Relaxed structures: FeCoGe4

In FeCoGe4, a fraction x of the Fe atoms was replaced by Ni. Every composition used one cell of 12 atoms with 2 of these sites, and the atoms and the lattice relaxed.

FeCoGe4 (Cmmm), spin-polarized, relaxed in PBEsol:
{"group": "Cmmm", "cell": {"a": 8.078, "b": 8.093, "c": 2.986}, "sites": [["Co", "2c", 0, 0.5, 0.5], ["Fe", "2a", 0, 0, 0], ["Ge", "4g", 0.2172, 0.5, 0], ["Ge", "4j", 0, 0.2188, 0.5]]}

FeCoGe4 (Cmmm), spin-polarized, relaxed in r2SCAN+rVV10:
{"group": "Cmmm", "cell": {"a": 8.091, "b": 8.11, "c": 3.006}, "sites": [["Co", "2c", 0, 0.5, 0.5], ["Fe", "2a", 0, 0, 0], ["Ge", "4h", 0.217, 0, 0.5], ["Ge", "4i", 0, 0.2816, 0]]}

FeNiCo2Ge8 (Immm), relaxed in PBEsol:
{"group": "Immm", "cell": {"a": 6.165, "b": 7.992, "c": 8.008}, "sites": [["Co", "4f", 0.2364, 0.5, 0], ["Fe", "2b", 0, 0.5, 0.5], ["Ge", "4i", 0, 0, 0.2913], ["Ge", "4j", 0, 0.5, 0.2193], ["Ge", "8n", 0.2443, 0.2832, 0.5], ["Ni", "2a", 0, 0, 0]]}

FeNiCo2Ge8 (Immm), relaxed in r2SCAN+rVV10:
{"group": "Immm", "cell": {"a": 6.295, "b": 7.929, "c": 7.957}, "sites": [["Co", "4f", 0.2316, 0.5, 0], ["Fe", "2b", 0, 0.5, 0.5], ["Ge", "4i", 0, 0, 0.2965], ["Ge", "4j", 0, 0.5, 0.2189], ["Ge", "8n", 0.244, 0.2852, 0.5], ["Ni", "2a", 0, 0, 0]]}

FeNiCo2Ge8 (Immm), relaxed in HSE06:
{"group": "Immm", "cell": {"a": 6.289, "b": 7.912, "c": 7.948}, "sites": [["Co", "4f", 0.2298, 0.5, 0], ["Fe", "2b", 0, 0.5, 0.5], ["Ge", "4i", 0, 0, 0.2984], ["Ge", "4j", 0, 0.5, 0.2196], ["Ge", "8n", 0.244, 0.2854, 0.5], ["Ni", "2a", 0, 0, 0]]}

NiCoGe4 (Cmmm), relaxed in r2SCAN:
{"group": "Cmmm", "cell": {"a": 7.907, "b": 7.928, "c": 3.211}, "sites": [["Co", "2c", 0, 0.5, 0.5], ["Ge", "4g", 0.2099, 0.5, 0], ["Ge", "4j", 0, 0.2139, 0.5], ["Ni", "2a", 0, 0, 0]]}

NiCoGe4 (Cmmm), relaxed in PBEsol:
{"group": "Cmmm", "cell": {"a": 7.929, "b": 7.958, "c": 3.143}, "sites": [["Co", "2c", 0, 0.5, 0.5], ["Ge", "4g", 0.2119, 0.5, 0], ["Ge", "4j", 0, 0.216, 0.5], ["Ni", "2a", 0, 0, 0]]}
